Relaxed structures: HfZrTa2Si2

The outermost plane of Ta on both faces of a (100) film of HfZrTa2Si2 was replaced by Ti, V or Mo. The film has 24 atoms in its cell. They relaxed, at the in-plane lattice that an earlier step gave it.

A (100) film of HfZrTa2Si2, about 8 Å thick, relaxed in PBEsol (Quantum ESPRESSO):
24
Lattice="14.5501 0 0 0 3.8068 0 0 0 18.7104" pbc="T T F"
Ta 11.98 0 6.336
Si 10.052 1.903 6.411
Si 13.9 1.903 6.436
Ta 4.72 0 6.583
Zr 2.191 1.903 6.685
Hf 7.204 1.903 6.746
Hf 0.022 0 8.328
Zr 9.366 0 8.34
Ta 11.966 1.903 8.275
Si 2.772 0 8.484
Si 6.611 0 8.524
Ta 4.7 1.903 8.464
Ta 11.975 0 10.246
Si 10.047 1.903 10.226
Si 13.886 1.903 10.186
Ta 4.691 0 10.435
Zr 2.091 1.903 10.371
Hf 7.297 1.903 10.383
Zr 9.466 0 12.026
Hf 14.479 0 11.964
Ta 11.995 1.903 12.128
Si 2.777 0 12.299
Si 6.625 0 12.274
Ta 4.705 1.903 12.375

A (100) film of HfZrTa2Si2, about 8 Å thick, with Ti for the outermost Ta, relaxed in PBEsol (Quantum ESPRESSO):
24
Lattice="14.5501 0 0 0 3.8068 0 0 0 19.0406" pbc="T T F"
Ti 11.978 0 6.47
Si 10.027 1.903 6.641
Ta 4.721 0 6.748
Si 13.923 1.903 6.656
Zr 2.182 1.903 6.858
Hf 7.211 1.903 6.917
Ta 11.971 1.903 8.406
Hf 0.03 0 8.514
Zr 9.358 0 8.523
Si 2.786 0 8.642
Ta 4.7 1.903 8.643
Si 6.598 0 8.68
Ta 11.975 0 10.397
Si 10.062 1.903 10.398
Si 13.873 1.903 10.361
Zr 2.083 1.903 10.517
Hf 7.305 1.903 10.527
Ta 4.696 0 10.634
Hf 14.486 0 12.124
Zr 9.457 0 12.183
Ta 11.996 1.903 12.293
Si 2.752 0 12.399
Si 6.648 0 12.385
Ti 4.702 1.903 12.571

A (100) film of HfZrTa2Si2, about 8 Å thick, with V for the outermost Ta, relaxed in PBEsol (Quantum ESPRESSO):
24
Lattice="14.5501 0 0 0 3.8068 0 0 0 19.0406" pbc="T T F"
Si 10.082 1.903 6.617
Si 13.87 1.903 6.637
V 11.978 0 6.659
Ta 4.721 0 6.75
Zr 2.17 1.903 6.853
Hf 7.224 1.903 6.917
Ta 11.968 1.903 8.43
Hf 0.02 0 8.508
Zr 9.368 0 8.524
Si 2.772 0 8.637
Ta 4.7 1.903 8.637
Si 6.612 0 8.678
Ta 11.976 0 10.404
Si 10.047 1.903 10.403
Si 13.887 1.903 10.362
Zr 2.093 1.903 10.517
Hf 7.295 1.903 10.533
Ta 4.693 0 10.61
Hf 14.499 0 12.123
Zr 9.445 0 12.187
Ta 11.996 1.903 12.29
Si 2.807 0 12.424
Si 6.595 0 12.404
V 4.703 1.903 12.382

A (100) film of HfZrTa2Si2, about 8 Å thick, with Mo for the outermost Ta, spin-polarized, relaxed in PBEsol (Quantum ESPRESSO):
24
Lattice="14.5501 0 0 0 3.8068 0 0 0 19.0406" pbc="T T F"
Mo 11.981 0 6.642
Si 10.063 1.903 6.563
Si 13.883 1.903 6.58
Ta 4.722 0 6.78
Zr 2.174 1.903 6.876
Hf 7.223 1.903 6.945
Ta 11.965 1.903 8.421
Hf 0.014 0 8.493
Zr 9.373 0 8.516
Si 2.765 0 8.654
Si 6.621 0 8.701
Ta 4.702 1.903 8.658
Si 13.896 1.903 10.339
Ta 11.977 0 10.383
Si 10.04 1.903 10.387
Zr 2.098 1.903 10.525
Hf 7.289 1.903 10.547
Ta 4.69 0 10.62
Hf 14.498 0 12.095
Zr 9.449 0 12.165
Ta 11.998 1.903 12.26
Mo 4.706 1.903 12.399
Si 2.788 0 12.477
Si 6.608 0 12.46
